Relaxed structures: Mn3Co2O5

Biaxial strain was applied to Mn3Co2O5 in the (11-20) plane. Positive strain is tensile. Indices refer to the conventional cell of the ordered crystal (R-3m). On the cubic axes of the simpler crystal in which Mn and Co aren't told apart, (11-20) is of the type {110}. The atoms and the rest of the lattice relaxed, so that the only stress is the imposed one.

Mn3Co2O5 (R-3m), -0.75% biaxial strain in the (11-20) plane, spin-polarized, relaxed in PBE (VASP):
{"group": "C2/m", "cell": {"a": 5.358, "b": 3.156, "c": 12.084, "beta": 98.5}, "sites": [["Co", "4i", 0.1027, 0, 0.3027], ["Mn", "2d", 0, 0.5, 0.5], ["Mn", "4i", 0.208, 0.5, 0.1091], ["O", "2a", 0, 0, 0], ["O", "4i", 0.0937, 0.5, 0.7969], ["O", "4i", 0.2006, 0, 0.5985]]}

Mn3Co2O5 (R-3m), -1.5% biaxial strain in the (11-20) plane, spin-polarized, relaxed in PBE (VASP):
{"group": "C2/m", "cell": {"a": 5.317, "b": 3.191, "c": 11.993, "beta": 98.5}, "sites": [["Co", "4i", 0.1029, 0, 0.3025], ["Mn", "2d", 0, 0.5, 0.5], ["Mn", "4i", 0.2111, 0.5, 0.1093], ["O", "2a", 0, 0, 0], ["O", "4i", 0.091, 0.5, 0.7966], ["O", "4i", 0.2025, 0, 0.5985]]}

Mn3Co2O5 (R-3m), -2.25% biaxial strain in the (11-20) plane, spin-polarized, relaxed in PBE (VASP):
{"group": "C2/m", "cell": {"a": 5.277, "b": 3.222, "c": 11.901, "beta": 98.5}, "sites": [["Co", "4i", 0.1028, 0, 0.3025], ["Mn", "2d", 0, 0.5, 0.5], ["Mn", "4i", 0.2135, 0.5, 0.1097], ["O", "2a", 0, 0, 0], ["O", "4i", 0.0893, 0.5, 0.7965], ["O", "4i", 0.2041, 0, 0.5985]]}

Mn3Co2O5 (R-3m), -2.25% biaxial strain in the (11-20) plane, other dimensions held, spin-polarized, relaxed in PBE (VASP):
{"group": "C2/m", "cell": {"a": 5.277, "b": 3.117, "c": 11.901, "beta": 98.5}, "sites": [["Co", "4i", 0.1021, 0, 0.3022], ["Mn", "2d", 0, 0.5, 0.5], ["Mn", "4i", 0.208, 0.5, 0.1094], ["O", "2a", 0, 0, 0], ["O", "4i", 0.0936, 0.5, 0.7956], ["O", "4i", 0.2013, 0, 0.5986]]}
